Orthorhombic Fe3Pd from first principles

This crystal was derived from Co3Pd (Imm2; itself made from Co by substitution) by replacing Co by Fe.

Method
Structure relaxed by PBEsol in the program VASP. Relaxed separately: the machine-learned potential MACE-MPA-0.

Computing times, on virtual CPUs of a shared Intel Xeon server
Method | k-points | One run
PBEsol (VASP) | 14×14×14 | 3.2 min on 4 CPUs
MACE-MPA-0 | n/a | under 1 s on 1 CPU
One run is the wall time to compute the 4-atom cell from scratch, at fixed geometry with those k-points, plus any analysis of its bands, orbitals and charges, which differs between methods.

The cell's proportions changed by 24% as it relaxed. The Fermi velocity is from interpolated bands, which at times puts it 10 to 20% too low. The density of states is a broadened average over interpolated bands, and can be 20% or more from the value at the Fermi level itself. Bulk Fe3Pd was computed with parallel spins. At its relaxed geometry under PBEsol, the lower of two antiparallel starts ends about 80 meV per magnetic atom higher, and no other order was tried.

Structure
Orthorhombic, Immm (No. 71), with a = 2.964 Å, b = 4.100 Å, c = 8.114 Å
Fe 4i (0, 0, 0.239), 2b (1/2, 0, 0)
Pd 2d (0, 1/2, 0)

Stability
At 0 K, MACE-MPA-0 finds no imaginary vibration in a supercell of 64 atoms. In PBEsol it is unstable against its elements.

Properties
Property | PBEsol | MACE-MPA-0
Formation energy (eV/atom) | 0.080 | 0.047
Spin moment per atom (μB) | 2.10 | n/a
Volume per atom (Å³) | 12.32 | 12.98
Bulk modulus (GPa) | n/a | 166
Density of states at E_F (states/eV per atom) | 0.82 | n/a
Mean Fermi velocity (10⁵ m/s) | 3.3 | n/a

It has no band gap in PBEsol, and the states at the Fermi level are mainly Fe d.